Computed properties of SrLa2CSn (P4/mmm)

SrLa2CSn was derived from CaLa2CSn (P4/mmm) by replacing Ca by Sr.

Method
The geometry is from PBEsol (our DFT code, 420 eV cutoff) under symmetry constraints. Values from the hybrid HSE06 (our DFT code), the machine-learned potential SevenNet-l3i5 and MS-B86bl (VASP) follow a separate relaxation.

Computing times, on virtual CPUs of a shared Intel Xeon server
Method | k-points | One run
PBEsol (our DFT code) | 7×7×7 | 1.8 min on 1 CPU
MS-B86bl (VASP) | 7×7×7 | not given
r2SCAN (our DFT code) | 7×7×7 | 69 s on 1 CPU
HSE06 (our DFT code) | 6×6×6 | 3.6 min on 2 CPUs
SevenNet-l3i5 | n/a | under 1 s on 1 CPU
One run is the wall time to compute the 5-atom cell from scratch, at fixed geometry with those k-points, plus any analysis of its bands, orbitals and charges, which differs between methods.

PBEsol: This metal's phonons change too much with the k-mesh or smearing to give. The formation energy's elemental references include diamond-cubic C. HSE06 tends to make a metal's bands too wide and its moments too large, so a GGA is often nearer to measurement. MS-B86bl is a meta-GGA “made simple”, meant for molecules on metals. The density of states is a broadened average over interpolated bands, and can be 20% or more from the value at the Fermi level itself.

Structure
The crystal is tetragonal (P4/mmm). Its primitive cell in POSCAR format:
SrLa2CSn
1.0
5.1323 0 0
0 5.1323 0
0 0 5.2758
C Sr Sn La
1 1 1 2
Direct
0 0 0.5
0 0 0
0.5 0.5 0
0 0.5 0.5
0.5 0 0.5

Stability
At 0 K, PBEsol finds it unstable, with imaginary vibration at the zone centre (down to 225i cm⁻¹).

Properties
Property | PBEsol | HSE06 | SevenNet-l3i5 | MS-B86bl
Formation energy (eV/atom) | −0.390 | −0.453 | −0.411 | −0.411
Volume per atom (Å³) | 27.79 | 28.95 | 29.10 | 29.12
Bulk modulus (GPa) | 57 | 57 | 55 | n/a
Density of states at E_F (states/eV per atom) | 0.29 | 0.14 | n/a | 0.25
Shear modulus (GPa) | 39 | 44 | 27 | n/a
Debye temperature from elasticity (K) | 280 | 299 | 237 | n/a

It has no band gap in PBEsol, and the states at the Fermi level are mainly La d and C p. It has none in HSE06 either. LDA in the program GPAW has no result, as it didn't converge within the allowed steps.